Crystal record: Mg4Pd2Ag3 (P-3m1)

The starting structure is a calculated one from the Alexandria database (agm005635177).

Method
r2SCAN: meta-GGA DFT (our DFT code), gave the structure
PBEsol: plane-wave DFT (our DFT code), relaxed for itself
MACE-MPA-0: machine-learned potential, relaxed for itself

Computing times, on virtual CPUs of a shared AMD EPYC server
Method | k-points | One run
r2SCAN (our DFT code) | 9×9×4 | 54 s on 1 CPU
r2SCAN (VASP) | 9×9×4 | not given
PBEsol (our DFT code) | 9×9×4 | 42 s on 1 CPU
MS1 (VASP) | 9×9×4 | not given
r2SCAN+D3(BJ)-ATM (our DFT code) | 9×9×4 | 37 s on 1 CPU
HSE06 (our DFT code) | 9×9×4 | 70 s on 8 CPUs
MACE-MPA-0 | n/a | under 1 s on 1 CPU
One run is the wall time to compute the 9-atom cell from scratch, at fixed geometry with those k-points, plus any analysis of its bands, orbitals and charges, which differs between methods.

The density of states is a broadened average over interpolated bands, and can be 20% or more from the value at the Fermi level itself.

Structure
The crystal is trigonal (P-3m1). Its primitive cell in JSON:
{"lattice_angstrom": [[2.2725, -3.9361, 0.0], [2.2725, 3.9361, 0.0], [0.0, 0.0, 8.5176]], "species": ["Mg", "Mg", "Mg", "Mg", "Pd", "Pd", "Ag", "Ag", "Ag"], "fractional": [[0.0, 0.0, 0.3229], [0.0, 0.0, 0.6771], [0.6667, 0.3333, 0.1104], [0.3333, 0.6667, 0.8896], [0.6667, 0.3333, 0.7834], [0.3333, 0.6667, 0.2166], [0.0, 0.0, 0.0], [0.6667, 0.3333, 0.4439], [0.3333, 0.6667, 0.5561]]}

Properties
Formation energy (eV/atom): r2SCAN gives −0.382, PBEsol gives −0.396, MACE-MPA-0 gives −0.419
Volume per atom (Å³): r2SCAN gives 16.93, PBEsol gives 16.63, MACE-MPA-0 gives 17.47
Bulk modulus (GPa): PBEsol gives 89, MACE-MPA-0 gives 70
Density of states at E_F (states/eV per atom): r2SCAN gives 0.33, PBEsol gives 0.35
Highest phonon at Γ (cm⁻¹): PBEsol gives 287, MACE-MPA-0 gives 246

It has no band gap in r2SCAN. It has none in HSE06 either.

Stability
At 0 K, MACE-MPA-0 finds no imaginary vibration in a supercell of 72 atoms.